Relaxed structures: NbMoS4

In NbMoS4, one Mo atom in 4 was replaced by Sb, Ta or Bi. All runs used one cell of 24 atoms, in which the atoms and the lattice relaxed.

Sb substituting for Mo in NbMoS4 (P-6m2), 1 in 4, relaxed in PBE+D3(BJ) (VASP):
{"group": "P-6m2", "cell": {"a": 6.609, "c": 11.847}, "sites": [["Mo", "3k", 0.0058, 0.5029, 0.5], ["Nb", "1e", "2/3", "1/3", 0], ["Nb", "3j", 0.1672, 0.3344, 0], ["S", "2g", 0, 0, 0.1317], ["S", "2i", "2/3", "1/3", 0.374], ["S", "6n", 0.1777, 0.3554, 0.368], ["S", "6n", 0.5002, 0.0004, 0.132], ["Sb", "1b", 0, 0, 0.5]]}

Ta substituting for Mo in NbMoS4 (P-6m2), 1 in 4, relaxed in PBE+D3(BJ) (VASP):
{"group": "P-6m2", "cell": {"a": 6.497, "c": 11.921}, "sites": [["Mo", "3k", 0.0007, 0.5003, 0.5], ["Nb", "1e", "2/3", "1/3", 0], ["Nb", "3j", 0.1667, 0.3334, 0], ["S", "2g", 0, 0, 0.1324], ["S", "2i", "2/3", "1/3", 0.3725], ["S", "6n", 0.1691, 0.3381, 0.3708], ["S", "6n", 0.5001, 0.0002, 0.1329], ["Ta", "1b", 0, 0, 0.5]]}

Bi substituting for Mo in NbMoS4 (P-6m2), 1 in 4, relaxed in PBE+D3(BJ) (VASP):
{"group": "P-6m2", "cell": {"a": 6.656, "c": 11.817}, "sites": [["Bi", "1b", 0, 0, 0.5], ["Mo", "3k", 0.0098, 0.5049, 0.5], ["Nb", "1e", "2/3", "1/3", 0], ["Nb", "3j", 0.1666, 0.3332, 0], ["S", "2g", 0, 0, 0.132], ["S", "2i", "2/3", "1/3", 0.375], ["S", "6n", 0.1836, 0.3671, 0.365], ["S", "6n", 0.5001, 0.0002, 0.1314]]}
